Pd2NiSi6 (Immm)

This crystal was built from Co2NiSi6 (Immm; itself made from CoSi2 by substitution) by replacing Co by Pd.

PBEsol: plane-wave DFT (Quantum ESPRESSO), gave the structure
SevenNet-l3i5: machine-learned potential, relaxed for itself
PBE: plane-wave DFT (VASP), relaxed for itself

Computing times, on virtual CPUs of a shared server
Method | k-points | One run
PBEsol (Quantum ESPRESSO) | 8×8×8 | 2.7 min on 8 CPUs
PBE (VASP) | 8×8×8 | not given
r2SCAN (GPAW) | 8×8×8 | not given
SevenNet-l3i5 | n/a | 1 s on 1 CPU
One run is the wall time to compute the 9-atom cell from scratch, at fixed geometry with those k-points, plus any analysis of its bands, orbitals and charges, which differs between methods.

The density of states is a broadened average over interpolated bands, and can be 20% or more from the value at the Fermi level itself. The properties listed below are for a state with no moment on Ni.

Formation energy (eV/atom): PBEsol gives −0.325, SevenNet-l3i5 gives −0.287, PBE gives −0.241
Volume per atom (Å³): PBEsol gives 14.89, SevenNet-l3i5 gives 15.24, PBE gives 15.36
Bulk modulus (GPa): SevenNet-l3i5 gives 140
Density of states at E_F (states/eV per atom): PBEsol gives 0.29, PBE gives 0.30

It has no band gap in PBEsol.

At 0 K, SevenNet-l3i5 finds no imaginary vibration in a supercell of 36 atoms.

{"space_group": "Immm (No. 71)", "abc_angstrom": [3.898, 5.854, 11.747], "angles": [90, 90, 90], "sites": [["Si", "8l", 0, 0.2375, 0.3398], ["Si", "4g", 0, 0.2713, 0], ["Pd", "4i", 0, 0, 0.1641], ["Ni", "2c", 0, 0, 0.5]]}